Relaxed structures: Cd2SnSe3

In Cd2SnSe3, one Sn atom in 4 was replaced by Li, Ga or Sb. All runs used one cell of 24 atoms, in which the atoms and the lattice relaxed.

Li substituting for Sn in Cd2SnSe3 (P-3m1), 1 in 4, relaxed in PBE:
{"group": "P-3m1", "cell": {"a": 8.182, "c": 9.995}, "sites": [["Cd", "2d", "1/3", "2/3", 0.1707], ["Cd", "6i", 0.1657, 0.3313, 0.8383], ["Li", "1b", 0, 0, 0.5], ["Se", "1a", 0, 0, 0], ["Se", "2d", "1/3", "2/3", 0.6751], ["Se", "3e", 0, 0.5, 0], ["Se", "6i", 0.1642, 0.3285, 0.3279], ["Sn", "3f", 0, 0.5, 0.5]]}

Ga substituting for Sn in Cd2SnSe3 (P-3m1), 1 in 4, relaxed in PBE:
{"group": "P-3m1", "cell": {"a": 8.208, "c": 10.052}, "sites": [["Cd", "2d", "1/3", "2/3", 0.1667], ["Cd", "6i", 0.1662, 0.3324, 0.8392], ["Ga", "1b", 0, 0, 0.5], ["Se", "1a", 0, 0, 0], ["Se", "2d", "1/3", "2/3", 0.6781], ["Se", "3e", 0, 0.5, 0], ["Se", "6i", 0.1639, 0.3277, 0.3255], ["Sn", "3f", 0, 0.5, 0.5]]}

Sb substituting for Sn in Cd2SnSe3 (P-3m1), 1 in 4, relaxed in PBE:
{"group": "P-3m1", "cell": {"a": 8.299, "c": 10.042}, "sites": [["Cd", "2d", "1/3", "2/3", 0.1594], ["Cd", "6i", 0.1673, 0.3346, 0.8408], ["Sb", "1b", 0, 0, 0.5], ["Se", "1a", 0, 0, 0], ["Se", "2d", "1/3", "2/3", 0.6794], ["Se", "3e", 0, 0.5, 0], ["Se", "6i", 0.1633, 0.3266, 0.3248], ["Sn", "3f", 0, 0.5, 0.5]]}
